Crystal record: Fe4CoPtNi2 (P4/mmm)

The starting structure is that of CoFe (Pm-3m), with 1/2 of the Co replaced by Ni and 1/4 of the Co replaced by Pt in one ordered arrangement.

How was it computed?
We optimised the atoms and lattice with plane-wave PBEsol in VASP, keeping the symmetry. For comparison we relaxed it with the machine-learned potential MACE-MPA-0 and r2SCAN (our DFT code).

Computing times, on virtual CPUs of a shared Intel Xeon (Granite Rapids) server
Method | k-points | One run
PBEsol (VASP) | 10×10×5 | not given
r2SCAN (our DFT code) | 10×10×5 | 1.9 min on 4 CPUs
MACE-MPA-0 | n/a | under 1 s on 1 CPU
One run is the wall time to compute the 8-atom cell from scratch, at fixed geometry with those k-points, plus any analysis of its bands, orbitals and charges, which differs between methods.

The density of states is a broadened average over interpolated bands, and can be 20% or more from the value at the Fermi level itself. Bulk Fe4CoPtNi2 was computed with parallel spins. At its relaxed geometry under PBEsol, one antiparallel start ends within 15 meV per magnetic atom, so the true order is left open.

Where are the atoms?
Tetragonal, P4/mmm (No. 123), with a = 3.597 Å, c = 7.083 Å
Fe 4i (0, 1/2, 0.263)
Co 1b (0, 0, 1/2)
Ni 1d (1/2, 1/2, 1/2), 1c (1/2, 1/2, 0)
Pt 1a (0, 0, 0)

What does the calculation predict?
Property | PBEsol | MACE-MPA-0 | r2SCAN
Formation energy (eV/atom) | −0.066 | −0.074 | −0.145
Spin moment per atom (μB) | 1.68 | n/a | 1.93
Volume per atom (Å³) | 11.46 | 12.16 | 11.99
Bulk modulus (GPa) | n/a | 182 | n/a
Density of states at E_F (states/eV per atom) | 0.91 | n/a | 0.80

It has no band gap in PBEsol.

What is known of its stability?
At 0 K, MACE-MPA-0 finds no imaginary vibration in a supercell of 32 atoms.